Relaxed structures: Ba2La2CoTe2O12

One point defect at a time was put into Ba2La2CoTe2O12: O vacancy (next to 1 Co and 1 Te); Te vacancy; La vacancy. The perfect cell has 38 atoms. Its lattice was held, and the atoms relaxed.

A neutral O vacancy (next to 1 Co and 1 Te) in Ba2La2CoTe2O12 (R-3), 38-atom cell, spin-polarized, relaxed in r2SCAN:
37
Lattice="2.8556 4.9461 0 2.8556 -4.9461 0 0 -3.2974 -18.4854" pbc="T T T"
O 1.35 -4.571 -17.463
O 3.982 -3.972 -17.46
O 3.182 -6.541 -17.418
La 2.836 -1.714 -17.283
Te 2.83 -4.994 -16.237
O 2.61 -3.342 -15.331
O 4.382 -1.035 -15.28
O 1.485 -0.659 -15.272
Ba 2.823 1.641 -14.755
Ba 2.797 -1.541 -13.056
O 1.328 -4.148 -12.585
O 4.226 -3.979 -12.487
O 2.846 -6.428 -12.22
Te 2.775 -4.675 -11.48
O 2.548 -2.885 -10.714
La 2.838 1.779 -10.518
O 4.275 -0.267 -10.119
O 1.252 -0.19 -10.101
Co 2.926 -1.588 -9.269
O 4.486 -2.363 -8.395
O 1.604 -2.086 -7.993
La 2.901 -5.223 -7.889
Te 2.953 1.437 -7.02
O 1.484 0.578 -6.1
O 4.368 0.632 -5.963
O 2.788 2.997 -5.971
Ba 2.871 -1.872 -5.456
Ba 2.863 -5.111 -3.765
O 4.188 -2.813 -3.204
O 1.316 -2.434 -3.2
O 3.074 -0.118 -3.17
Te 2.855 1.529 -2.257
La 2.851 -1.758 -1.22
O 2.504 3.073 -1.07
O 1.717 0.501 -1.021
O 4.332 1.103 -1.02
Co 2.845 4.861 -0.01

A neutral O vacancy (next to 1 Co and 1 Te) in Ba2La2CoTe2O12 (R-3), 38-atom cell, spin-polarized, relaxed in PBEsol:
37
Lattice="2.8428 4.9239 0 2.8428 -4.9239 0 0 -3.2826 -18.3177" pbc="T T T"
O 3.187 -6.517 -17.276
O 1.313 -4.557 -17.312
O 3.963 -3.92 -17.306
La 2.818 -1.704 -17.136
Te 2.812 -4.968 -16.078
O 2.582 -3.306 -15.17
O 4.345 -1.051 -15.129
O 1.495 -0.659 -15.118
Ba 2.803 1.632 -14.645
Ba 2.775 -1.538 -12.943
O 1.283 -4.128 -12.476
O 4.213 -3.942 -12.389
O 2.819 -6.417 -12.134
Te 2.756 -4.658 -11.383
O 2.501 -2.836 -10.612
La 2.819 1.753 -10.44
O 4.23 -0.256 -9.972
O 1.259 -0.19 -9.991
Co 2.932 -1.589 -9.176
O 4.489 -2.374 -8.36
O 1.654 -2.041 -7.911
La 2.892 -5.206 -7.822
Te 2.954 1.423 -6.946
O 1.48 0.558 -6.039
O 4.379 0.616 -5.89
O 2.776 3.004 -5.912
Ba 2.862 -1.86 -5.392
Ba 2.853 -5.089 -3.706
O 4.148 -2.802 -3.195
O 1.325 -2.407 -3.19
O 3.071 -0.141 -3.164
Te 2.843 1.518 -2.251
La 2.839 -1.752 -1.197
O 2.47 3.068 -1.053
O 1.706 0.467 -1.009
O 4.338 1.105 -1.007
Co 2.83 4.839 -0.011

A neutral Te vacancy in Ba2La2CoTe2O12 (R-3), 38-atom cell, spin-polarized, relaxed in r2SCAN:
37
Lattice="2.8556 4.9461 0 2.8556 -4.9461 0 0 -3.2974 -18.4854" pbc="T T T"
O 3.189 -6.496 -17.366
O 1.347 -4.46 -17.366
O 4.031 -3.882 -17.366
La 2.856 -1.649 -17.418
Te 2.856 -4.946 -16.167
O 2.645 -3.309 -15.252
O 4.398 -1.001 -15.252
O 1.523 -0.636 -15.252
Ba 2.856 1.649 -14.803
Ba 2.856 -1.649 -13.09
O 3.059 -6.582 -12.45
O 1.338 -4.304 -12.45
O 4.171 -3.953 -12.45
Te 2.856 -4.946 -11.529
La 2.856 1.649 -10.502
O 2.541 -3.421 -10.292
O 4.548 -1.035 -10.292
O 1.478 -0.49 -10.292
Co 2.856 -1.649 -9.28
O 4.24 -2.799 -8.285
O 1.168 -2.272 -8.285
O 3.16 0.125 -8.285
La 2.856 -4.946 -8.02
Te 2.856 1.649 -7.02
O 1.52 0.684 -6.113
O 4.359 0.975 -6.113
O 2.688 3.288 -6.113
Ba 2.856 -1.649 -5.597
Ba 2.856 -4.946 -3.423
O 3.863 -2.396 -3.247
O 1.704 -2.148 -3.247
O 2.999 -0.402 -3.247
La 2.856 -1.649 -1.186
O 1.409 0.542 -0.885
O 4.537 0.949 -0.885
O 2.621 3.455 -0.885
Co 0 0 -0.003

A neutral Te vacancy in Ba2La2CoTe2O12 (R-3), 38-atom cell, spin-polarized, relaxed in PBEsol:
37
Lattice="2.8428 4.9239 0 2.8428 -4.9239 0 0 -3.2826 -18.3177" pbc="T T T"
La 2.843 -1.641 -17.282
O 3.198 -6.484 -17.224
O 1.314 -4.452 -17.224
O 4.016 -3.836 -17.224
Te 2.843 -4.924 -16.014
O 2.62 -3.272 -15.114
O 4.366 -1.019 -15.114
O 1.542 -0.633 -15.114
Ba 2.843 1.641 -14.669
Ba 2.843 -1.641 -12.957
O 3.063 -6.571 -12.36
O 1.307 -4.291 -12.36
O 4.159 -3.91 -12.36
Te 2.843 -4.924 -11.44
La 2.843 1.641 -10.396
O 2.495 -3.39 -10.207
O 4.531 -1.068 -10.207
O 1.502 -0.466 -10.207
Co 2.843 -1.641 -9.191
O 4.191 -2.812 -8.196
O 1.155 -2.224 -8.196
O 3.182 0.111 -8.196
La 2.843 -4.924 -7.942
Te 2.843 1.641 -6.929
O 1.505 0.657 -6.024
O 4.364 0.975 -6.024
O 2.659 3.292 -6.024
Ba 2.843 -1.641 -5.538
Ba 2.843 -4.924 -3.371
O 3.814 -2.418 -3.212
O 1.685 -2.094 -3.212
O 3.029 -0.412 -3.212
La 2.843 -1.641 -1.163
O 1.426 0.523 -0.899
O 4.52 0.974 -0.899
O 2.582 3.428 -0.899
Co 2.843 -4.924 -0.028

A neutral La vacancy in Ba2La2CoTe2O12 (R-3), 38-atom cell, spin-polarized, relaxed in r2SCAN:
37
Lattice="2.8556 4.9461 0 2.8556 -4.9461 0 0 -3.2974 -18.4854" pbc="T T T"
O 3.179 -6.473 -17.467
O 1.371 -4.462 -17.467
O 4.017 -3.902 -17.467
La 2.856 -1.649 -17.238
Te 2.856 -4.946 -16.23
O 2.642 -3.313 -15.307
O 4.404 -1.002 -15.307
O 1.521 -0.631 -15.307
Ba 2.856 1.649 -14.603
Ba 2.856 -1.649 -12.844
O 3.012 -6.571 -12.426
O 1.37 -4.269 -12.426
O 4.184 -3.998 -12.426
Te 2.856 -4.946 -11.427
La 2.856 1.649 -10.464
O 2.595 -3.284 -10.394
O 4.402 -1.057 -10.394
O 1.57 -0.605 -10.394
Co 2.856 -1.649 -9.095
O 4.29 -2.591 -8.207
O 1.323 -2.42 -8.207
O 2.954 0.065 -8.207
Te 2.856 1.649 -7
O 1.529 0.806 -5.977
O 4.248 0.921 -5.977
O 2.789 3.219 -5.977
Ba 2.856 -1.649 -5.656
Ba 2.856 -4.946 -3.927
O 4.188 -2.662 -3.179
O 1.312 -2.296 -3.179
O 3.067 0.012 -3.179
Te 2.856 1.649 -2.264
La 2.856 -1.649 -1.258
O 1.696 0.607 -1.02
O 4.337 1.165 -1.02
O 2.533 3.173 -1.02
Co 2.856 -4.946 -0.009

A neutral La vacancy in Ba2La2CoTe2O12 (R-3), 38-atom cell, spin-polarized, relaxed in PBEsol:
37
Lattice="2.8428 4.9239 0 2.8428 -4.9239 0 0 -3.2826 -18.3177" pbc="T T T"
O 3.187 -6.459 -17.319
O 1.341 -4.454 -17.319
O 4 -3.858 -17.319
La 2.843 -1.641 -17.081
Te 2.843 -4.924 -16.063
O 2.618 -3.277 -15.159
O 4.372 -1.018 -15.159
O 1.539 -0.629 -15.159
Ba 2.843 1.641 -14.444
Ba 2.843 -1.641 -12.68
O 3.019 -6.558 -12.34
O 1.339 -4.259 -12.34
O 4.17 -3.954 -12.34
Te 2.843 -4.924 -11.34
La 2.843 1.641 -10.353
O 2.54 -3.252 -10.318
O 4.389 -1.098 -10.318
O 1.599 -0.574 -10.318
Co 2.843 -1.641 -8.994
O 4.245 -2.604 -8.141
O 1.308 -2.374 -8.141
O 2.976 0.055 -8.141
Te 2.843 1.641 -6.912
O 1.522 0.765 -5.898
O 4.262 0.936 -5.898
O 2.744 3.223 -5.898
Ba 2.843 -1.641 -5.654
Ba 2.843 -4.924 -3.924
O 4.143 -2.649 -3.152
O 1.32 -2.263 -3.152
O 3.066 -0.011 -3.152
Te 2.843 1.641 -2.26
La 2.843 -1.641 -1.242
O 1.687 0.578 -0.993
O 4.341 1.172 -0.993
O 2.5 3.173 -0.993
Co 2.843 -4.924 -0.009
